Orthorhombic RbNaMnO3 from first principles

The starting structure is that of CsNaTiO3 (Cmcm), with Ti replaced by Mn, and Cs replaced by Rb.

Method
VASP relaxed the atoms and the lattice in PBE+U, with PBE PAW potentials (O, Na_pv, Mn_pv, Rb_sv), a 520 eV cutoff, Gaussian smearing of 0.05 eV, U = 3.9 eV on Mn d and 4×4×2 k-points along the computed cell's own vectors. r2SCAN was run once at that geometry, with no U, from the same starting spins. The spins are collinear and spin–orbit coupling is left out, so no moment has an orbital part. An atom's moment is the part within a sphere round it, so the atoms' moments needn't add up to the cell's. In a test, such moments on V to Ni lay typically 0.2 to 0.4 μB from measured ordered moments. In a test, a search of spin orders like the one below ended with antiparallel spins for three in four known antiferromagnets, and with parallel ones for seven in eight ferromagnets.

Computing times, on virtual CPUs of a shared server
Method | k-points | Work | Runs | Total CPU time
PBE+U (VASP) | 4×4×2 | 1 cell of 24 atoms, relaxed | 8 | 3.1 h
r2SCAN (VASP) | 4×4×2 | 1 cell of 24 atoms, fixed geometry | 1 | 55 min
A total includes any relaxation, mostly from another method's geometry, and further runs for band edges, spin states, other properties or references, whose cells and meshes can differ.

The PBE+U formation energy is against the pure elements, each relaxed by the same method but with no U on Mn. It includes the fitted corrections of Wang et al. (2021) that the Materials Project uses: −0.687 eV for each O and −1.668 eV for each Mn. In a test on known compounds, such values lay typically 0.05 eV per atom from measured enthalpies, and over 0.18 in one case of ten. It doesn't show whether the crystal is stable against other compounds.

Structure
The crystal is orthorhombic (Cmcm). Its 24-atom cell in POSCAR format:
RbNaMnO3
1.0
0 0 5.5684
2.9463 -5.4526 0
8.8389 5.4526 0
O Na Mn Rb
12 4 4 4
Direct
0.75 0.6949 0.1017
0.5 0.1068 0.1068
0 0.3932 0.3932
0 0.1068 0.1068
0.5 0.3932 0.3932
0.25 0.8051 0.3983
0.75 0.1949 0.6017
0.5 0.6068 0.6068
0 0.8932 0.8932
0 0.6068 0.6068
0.5 0.8932 0.8932
0.25 0.3051 0.8983
0.75 0.3728 0.2091
0.25 0.1272 0.2909
0.75 0.8728 0.7091
0.25 0.6272 0.7909
0.75 0.9392 0.0203
0.25 0.5608 0.4797
0.75 0.4392 0.5203
0.25 0.0608 0.9797
0.25 0.5966 0.1345
0.75 0.9034 0.3655
0.25 0.0966 0.6345
0.75 0.4034 0.8655

Spin moments in μB, in the same order of atoms:
PBE+U: 0.00 0.00 0.00 0.00 0.00 0.00 0.00 0.00 0.00 0.00 0.00 0.00 0.00 0.00 0.00 0.00 2.98 2.98 −2.98 −2.98 0.00 0.00 0.00 0.00
r2SCAN: 0.08 0.00 0.00 0.00 0.00 0.08 −0.08 0.00 0.00 0.00 0.00 −0.08 0.00 0.00 0.00 0.00 2.73 2.73 −2.73 −2.73 0.00 0.00 0.00 0.00

Results
Net spin moment of the 24-atom cell: PBE+U gives 0.00 μB, r2SCAN gives 0.00 μB
Formation energy: PBE+U gives −1.833 eV/atom
Volume: PBE+U gives 14.91 Å³ per atom

In PBE+U the state given has antiparallel spins that cancel, and a gap at the computed k-points. Its spins started with sizes of 5 μB on Mn. The cell was doubled to hold this order. The crystal was first relaxed from a start with parallel spins, and two other patterns of signs were then tried at that geometry. The lower lay 2 meV per atom of Mn below the first state, so it was relaxed in its turn and is the one given. The first had parallel spins, with a net moment of 12.00 μB for this cell. So small a difference leaves the true order open. The relaxation kept the symmetry of the atoms and their starting spins. Any distortions of under 0.02 Å were then averaged out.